Crystal record: In4AlAs2Sb3 (Imm2)

The starting structure is that of InSb (F-43m), with 2/5 of the Sb replaced by As and 1/5 of the In replaced by Al in one ordered arrangement.

Method
We optimised the atoms and lattice with plane-wave r2SCAN in our DFT code, keeping the symmetry. We then ran the hybrid HSE06 (our DFT code) on the result.

Computing times, on virtual CPUs of a shared AMD EPYC server
Method | k-points | One run
r2SCAN (our DFT code) | 7×7×7 | 2.7 min on 2 CPUs
r2SCAN+rVV10+SOC (our DFT code) | 7×7×7 | 2 min on 6 CPUs
Hartree-Fock+SOC (our DFT code) | 4×4×4 | 9.6 min on 12 CPUs
HSE06 (our DFT code) | 7×7×7 | 1.7 min on 16 CPUs
One run is the wall time to compute the 10-atom cell from scratch, at fixed geometry with those k-points, plus any analysis of its bands, orbitals and charges, which differs between methods.

Spin-orbit coupling is left out of the properties listed below, though the crystal holds Sb. For the thermal conductivity, force constants were fitted to randomly displaced supercells, with k-meshes of their own, for the phonons' Boltzmann equation with three-phonon, four-phonon and isotope scattering. The crystal is perfect, ordered and at its 0 K volume, and conduction and scattering by electrons are left out. With r2SCAN or PBEsol, half of about 90 measured crystals came within a fifth and nine in ten within a factor of 2, not counting the softest and most anharmonic, for which no value is given. Where a gap was too narrow for Born charges, long-range dipole forces are left out, which in tests changed a value by up to about 10%. A random alloy can conduct several times less than an ordered one, and tens of times less if its masses differ widely. A learned potential lacks long-range dipole forces, and is typically 10 to 25% from DFT.

Structure
The crystal is orthorhombic (Imm2). Its primitive cell in extended XYZ format, in Å:
10
Lattice="0 -4.4617 0 -4.4433 0 0 2.2217 -2.2308 -15.7157" pbc="T T T"
Al 0 -4.462 -6.021
As -2.222 -4.462 -4.761
As 0 -2.231 -1.787
In 0 -4.462 -0.309
In -2.222 -2.231 -3.269
In -2.222 -2.231 -9.218
In 0 -4.462 -12.622
Sb 0 -2.231 -7.503
Sb -2.222 -4.462 -10.914
Sb 0 -2.231 -14.317

Properties
Property | r2SCAN | HSE06
Band gap (eV) | 0.19 | 0.42
Formation energy (eV/atom) | −0.297 | n/a
Volume per atom (Å³) | 31.16 | n/a
Mean lattice thermal conductivity at 300 K (W/(m K)) | 9.35 | n/a

The r2SCAN gap is so narrow that the bands may be crossed or inverted. Hartree-Fock typically makes a semiconductor's gap 5.9 eV too wide. Hartree-Fock+SOC in our DFT code disagrees on the band gap, giving 5.47 eV. SOGGA in the program VASP disagrees on the formation energy, giving −0.068 eV/atom.

Stability
At 0 K, r2SCAN finds no imaginary vibration at the zone centre.